Computed properties of Ir2GaB2 (I4/mmm)

The starting structure is a calculated one from the Alexandria database (agm002910436).

How was it computed?
The geometry is from r2SCAN (VASP, 520 eV cutoff) under symmetry constraints. Single-point runs followed with the hybrid HSE06 (VASP) and RPA@r2SCAN (VASP). Values from the machine-learned potential PET-OMAD-S follow a separate relaxation.

Computing times, on virtual CPUs of a shared AMD EPYC server
Method | k-points | One run
r2SCAN (VASP) | 12×12×12 | not given
r2SCAN (GPAW) | 12×12×12 | 6.8 min on 8 CPUs
SCAN (VASP) | 12×12×12 | not given
OFR2 (VASP) | 12×12×12 | not given
HSE06 (VASP) | 10×10×10 | not given
MN12-SX (VASP) | 10×10×10 | not given
RPA@r2SCAN (VASP) | n/a | not given
PET-OMAD-S | n/a | under 1 s on 1 CPU
One run is the wall time to compute the 5-atom cell from scratch, at fixed geometry with those k-points, plus any analysis of its bands, orbitals and charges, which differs between methods. HSE06 (VASP) takes its exact exchange from every second k-point along each axis. MN12-SX (VASP) takes its exact exchange from every second k-point along each axis. The RPA's time for a cell covers about twenty starts of its program, on the primitive cell and several k-meshes, which count as one run.

A machine-learned potential finds that this structure, once disturbed, distorts and gains at least 9 meV per atom. The RPA's numerical error is about 5 meV per atom in a crystal with a clear gap and 15 in one without, or at times three times that, so it doesn't resolve smaller differences. HSE06 tends to make a metal's bands too wide and its moments too large, so a GGA is often nearer to measurement. The density of states is a broadened average over interpolated bands, and can be 20% or more from the value at the Fermi level itself.

Where are the atoms?
The crystal is tetragonal (I4/mmm). Its primitive cell in extended XYZ format, in Å:
5
Lattice="0 -3.0947 0 -3.0947 0 0 1.5474 -1.5474 -5.9982" pbc="T T T"
B -1.547 -3.095 -2.999
B 0 -1.547 -2.999
Ga 0 0 0
Ir -1.547 -1.547 -1.486
Ir 0 -3.095 -4.512

What does the calculation predict?
Formation energy (eV/atom): r2SCAN gives −0.312, RPA@r2SCAN gives −0.268, PET-OMAD-S gives −0.311
Volume per atom (Å³): r2SCAN gives 11.49, PET-OMAD-S gives 11.21
Density of states at E_F (states/eV per atom): r2SCAN gives 0.41, HSE06 gives 0.30

It has no band gap in r2SCAN, and the states at the Fermi level are mainly Ir d. It has none in HSE06 or MN12-SX either.

What is known of its stability?
At 0 K, PET-OMAD-S finds it unstable against strain.